Crystal record: V2IrIn3 (P63/mmc)

The starting structure is that of Sc2RuAl3 (P63/mmc), with Sc replaced by V, Ru replaced by Ir, and Al replaced by In.

VASP relaxed the atoms and the lattice in PBE, with PBE PAW potentials (V_pv, In_d, Ir), a 520 eV cutoff, Gaussian smearing of 0.1 eV and 6×6×3 k-points along the computed cell's own vectors. The spins are collinear and spin–orbit coupling is left out, so no moment has an orbital part. An atom's moment is the part within a sphere round it, so the atoms' moments needn't add up to the cell's. In a test, such moments on V to Ni lay typically 0.2 to 0.4 μB from measured ordered moments. In a test, a search of spin orders like the one below ended with antiparallel spins for three in four known antiferromagnets, and with parallel ones for seven in eight ferromagnets.

Computing times, on virtual CPUs of a shared server
Method | k-points | Work | Runs | Total CPU time
PBE (VASP) | 6×6×3 | 1 cell of 12 atoms, relaxed | 11 | 4.2 h
A total includes any relaxation, mostly from another method's geometry, and further runs for band edges, spin states, other properties or references, whose cells and meshes can differ.

A machine-learned potential finds that the relaxed structure, once disturbed, distorts and gains about 285 meV per atom or more. The PBE formation energy is against the pure elements, each relaxed by the same method, and has no fitted corrections. In a test on known compounds, such values lay typically 0.05 eV per atom from measured enthalpies, and over 0.18 in one case of ten.

Net spin moment of the 12-atom cell: PBE gives 0.00 μB
Formation energy: PBE gives 0.343 eV/atom
Volume: PBE gives 19.46 Å³ per atom

In PBE the state given has antiparallel spins that cancel, and no gap or one of under 0.1 eV. Its spins started with sizes of 2.5 μB on V. The crystal was first relaxed from a start with parallel spins, and two other patterns of signs were then tried at that geometry. The lower lay 133 meV per atom of V below the first state, so it was relaxed in its turn and is the one given. The first had parallel spins, with a net moment of 10.84 μB for this cell. An order that wasn't tried may lie lower. The relaxation kept the symmetry of the atoms and their starting spins. Any distortions of under 0.02 Å were then averaged out.

As the formation energy is positive, the crystal is unstable against its elements in this method.

The crystal is hexagonal (P63/mmc). Its 12-atom cell in JSON:
{"lattice_angstrom": [[5.7267, 0.0, 0.0], [-2.8633, 4.9595, 0.0], [0.0, 0.0, 8.2203]], "species": ["V", "V", "V", "V", "In", "In", "In", "In", "In", "In", "Ir", "Ir"], "fractional": [[0.3333, 0.6667, 0.0787], [0.6667, 0.3333, 0.5787], [0.3333, 0.6667, 0.4213], [0.6667, 0.3333, 0.9213], [0.8282, 0.6564, 0.25], [0.1718, 0.8282, 0.75], [0.6564, 0.8282, 0.75], [0.3436, 0.1718, 0.25], [0.8282, 0.1718, 0.25], [0.1718, 0.3436, 0.75], [0.0, 0.0, 0.5], [0.0, 0.0, 0.0]]}

Spin moments in μB, in the same order of atoms:
PBE: 2.20 2.20 −2.20 −2.20 0.00 0.00 0.00 0.00 0.00 0.00 0.00 0.00